Magnetic moments of La4VAl15 (R-3m)

The starting structure is that of Tb4ZrAl15 (R-3m), with Zr replaced by V, and Tb replaced by La.

VASP relaxed the atoms and the lattice in PBE, with PBE PAW potentials (Al, V_pv, La), a 520 eV cutoff, Gaussian smearing of 0.1 eV and 5×5×5 k-points along the computed cell's own vectors. The spins are collinear and spin–orbit coupling is left out, so no moment has an orbital part. An atom's moment is the part within a sphere round it, so the atoms' moments needn't add up to the cell's. In a test, such moments on V to Ni lay typically 0.2 to 0.4 μB from measured ordered moments.

Computing times, on virtual CPUs of a shared server
Method | k-points | Work | Runs | Total CPU time
PBE (VASP) | 5×5×5 | 1 cell of 20 atoms, relaxed | 3 | 78 min
A total includes any relaxation, mostly from another method's geometry, and further runs for band edges, spin states, other properties or references, whose cells and meshes can differ.

The PBE formation energy is against the pure elements, each relaxed by the same method, and has no fitted corrections. In a test on known compounds, such values lay typically 0.05 eV per atom from measured enthalpies, and over 0.18 in one case of ten. It doesn't show whether the crystal is stable against other compounds.

Net spin moment of the 20-atom cell: PBE gives 1.53 μB
Formation energy: PBE gives −0.211 eV/atom
Volume: PBE gives 20.73 Å³ per atom

In PBE the state given has parallel spins, and no gap or one of under 0.1 eV. Its spins started with sizes of 2.5 μB on V. The crystal was relaxed from a start with parallel spins. No other order was tried, so the true one is left open. The relaxation kept the symmetry of the atoms and their starting spins. Any distortions of under 0.02 Å were then averaged out.

The crystal is trigonal, R-3m (No. 166, hexagonal axes), with a = 6.207 Å, c = 37.275 Å. These and the sites are of the conventional cell, and the computed one has 20 atoms.

Element | Site | Position | Spin moment in PBE (μB)
Al | 9e | 0, 1/2, 0 | −0.01
Al | 18h | 0.5021, 0.0042, 0.1350 | 0.00
Al | 18h | 0.3605, 0.1802, 0.0597 | −0.01
V | 3a | 0, 0, 0 | 1.63
La | 6c | 0, 0, 0.1285 | 0.00
La | 6c | 0, 0, 0.4002 | −0.02